Relaxed structures: WSi2

In WSi2, every W atom was replaced by V, Mo or Ta. Each began in the structure of WSi2, and the atoms and the lattice relaxed within its symmetry.

VSi2 (I4/mmm), relaxed in PBE (Quantum ESPRESSO):
{"group": "I4/mmm", "cell": {"a": 3.139, "c": 7.808}, "sites": [["Si", "4e", 0, 0, 0.3353], ["V", "2a", 0, 0, 0]]}
